Relaxed structures: Cd2SeTe

In Cd2SeTe, one Te atom in 9 was replaced by Sb or Bi. All runs used one cell of 36 atoms, in which the atoms and the lattice relaxed.

Bi substituting for Te in Cd2SeTe (P3m1), 1 in 9, spin-polarized, relaxed in PBE (Quantum ESPRESSO):
{"group": "R3m", "cell": {"a": 13.562, "c": 22.517}, "sites": [["Bi", "3a", 0, 0, 0.2869], ["Cd", "3a", 0, 0, 0.1591], ["Cd", "3a", 0, 0, 0.4965], ["Cd", "3a", 0, 0, 0.828], ["Cd", "9b", 0.1101, 0.5551, 0.6706], ["Cd", "9b", 0.1101, 0.2202, 0.3432], ["Cd", "9b", 0.1104, 0.5552, 0.3396], ["Cd", "18c", 0.0004, 0.3316, 0.1618], ["Se", "9b", 0.1099, 0.5549, 0.7897], ["Se", "9b", 0.1101, 0.5551, 0.1285], ["Se", "9b", 0.1106, 0.5553, 0.459], ["Te", "3a", 0, 0, 0.6248], ["Te", "3a", 0, 0, 0.9561], ["Te", "18c", 0.0008, 0.3357, 0.9569]]}
